Relaxed structures: YPd5Al2

In YPd5Al2, every Pd atom was replaced by Ni, Ag or Au. Each began in the structure of YPd5Al2, and the atoms and the lattice relaxed within its symmetry.

YPd5Al2 (I4/mmm), relaxed in SG4 (VASP):
{"group": "I4/mmm", "cell": {"a": 4.086, "c": 14.754}, "sites": [["Al", "4e", 0, 0, 0.253], ["Pd", "2b", 0, 0, 0.5], ["Pd", "8g", 0, 0.5, 0.1436], ["Y", "2a", 0, 0, 0]]}

YNi5Al2 (I4/mmm), relaxed in r2SCAN (VASP):
{"group": "I4/mmm", "cell": {"a": 3.876, "c": 13.769}, "sites": [["Al", "4e", 0, 0, 0.2523], ["Ni", "2b", 0, 0, 0.5], ["Ni", "8g", 0, 0.5, 0.1424], ["Y", "2a", 0, 0, 0]]}

YNi5Al2 (I4/mmm), relaxed in PBEsol (VASP):
{"group": "I4/mmm", "cell": {"a": 3.859, "c": 13.717}, "sites": [["Al", "4e", 0, 0, 0.2522], ["Ni", "2b", 0, 0, 0.5], ["Ni", "8g", 0, 0.5, 0.1412], ["Y", "2a", 0, 0, 0]]}

YNi5Al2 (I4/mmm), relaxed in SG4 (VASP):
{"group": "I4/mmm", "cell": {"a": 3.863, "c": 13.73}, "sites": [["Al", "4e", 0, 0, 0.2522], ["Ni", "2b", 0, 0, 0.5], ["Ni", "8g", 0, 0.5, 0.1411], ["Y", "2a", 0, 0, 0]]}

YAg5Al2 (I4/mmm), relaxed in PBEsol (VASP):
{"group": "I4/mmm", "cell": {"a": 4.69, "c": 12.901}, "sites": [["Ag", "2b", 0, 0, 0.5], ["Ag", "8g", 0, 0.5, 0.1386], ["Al", "4e", 0, 0, 0.2599], ["Y", "2a", 0, 0, 0]]}

YAg5Al2 (I4/mmm), relaxed in SG4 (VASP):
{"group": "I4/mmm", "cell": {"a": 4.68, "c": 12.964}, "sites": [["Ag", "2b", 0, 0, 0.5], ["Ag", "8g", 0, 0.5, 0.1389], ["Al", "4e", 0, 0, 0.2591], ["Y", "2a", 0, 0, 0]]}

YAu5Al2 (I4/mmm), unstable to distortion according to a learned potential, relaxed in PBEsol (VASP):
{"group": "I4/mmm", "cell": {"a": 4.478, "c": 14.032}, "sites": [["Al", "4e", 0, 0, 0.253], ["Au", "2b", 0, 0, 0.5], ["Au", "8g", 0, 0.5, 0.1427], ["Y", "2a", 0, 0, 0]]}

YAu5Al2 (I4/mmm), unstable to distortion according to a learned potential, relaxed in SG4 (VASP):
{"group": "I4/mmm", "cell": {"a": 4.473, "c": 14.022}, "sites": [["Al", "4e", 0, 0, 0.2528], ["Au", "2b", 0, 0, 0.5], ["Au", "8g", 0, 0.5, 0.1427], ["Y", "2a", 0, 0, 0]]}

YAu5Al2 (I4/mmm), held on the lattice of YPd5Al2, relaxed in r2SCAN (VASP):
{"group": "I4/mmm", "cell": {"a": 4.113, "c": 14.876}, "sites": [["Al", "4e", 0, 0, 0.2512], ["Au", "2b", 0, 0, 0.5], ["Au", "8g", 0, 0.5, 0.1416], ["Y", "2a", 0, 0, 0]]}

YAu5Al2 (I4/mmm), held on the lattice of YPd5Al2, relaxed in PBEsol (VASP):
{"group": "I4/mmm", "cell": {"a": 4.086, "c": 14.755}, "sites": [["Al", "4e", 0, 0, 0.2514], ["Au", "2b", 0, 0, 0.5], ["Au", "8g", 0, 0.5, 0.1404], ["Y", "2a", 0, 0, 0]]}

YAu5Al2 (I4/mmm), held on the lattice of YPd5Al2, relaxed in SG4 (VASP):
{"group": "I4/mmm", "cell": {"a": 4.086, "c": 14.753}, "sites": [["Al", "4e", 0, 0, 0.2513], ["Au", "2b", 0, 0, 0.5], ["Au", "8g", 0, 0.5, 0.1403], ["Y", "2a", 0, 0, 0]]}
